Computed properties of TaRuGe (P4/nmm)

TaRuGe was derived from VPdGe (P4/nmm; itself made from PdNiGe by substitution) by replacing V by Ta, then replacing Pd by Ru.

How was it computed?
PBE: plane-wave DFT (VASP), gave the structure
MACE-MPA-0: machine-learned potential, relaxed for itself

Computing times, on virtual CPUs of a shared server
Method | k-points | One run
PBE (VASP) | 10×10×6 | 2 min on 1 CPU
MACE-MPA-0 | n/a | under 1 s on 1 CPU
One run is the wall time to compute the 6-atom cell from scratch, at fixed geometry with those k-points, plus any analysis of its bands, orbitals and charges, which differs between methods.

A machine-learned potential finds that this structure, once disturbed, distorts and gains at least 38 meV per atom. The density of states is a broadened average over interpolated bands, and can be 20% or more from the value at the Fermi level itself.

What does the calculation predict?
Formation energy (eV/atom): PBE gives −0.142, MACE-MPA-0 gives −0.133
Volume per atom (Å³): PBE gives 16.22, MACE-MPA-0 gives 16.62
Density of states at E_F (states/eV per atom): PBE gives 0.48

It has no band gap in PBE, and the states at the Fermi level are mainly Ru d and Ta d.

What is known of its stability?
At 0 K, MACE-MPA-0 finds it unstable against strain.

Where are the atoms?
The crystal is tetragonal (P4/nmm). Its primitive cell in POSCAR format:
TaRuGe
1.0
3.8169 0 0
0 3.8169 0
0 0 6.6822
Ta Ge Ru
2 2 2
Direct
0.5 0.5 0
0 0 0
0.5 0 0.3062
0 0.5 0.6938
0.5 0 0.6731
0 0.5 0.3269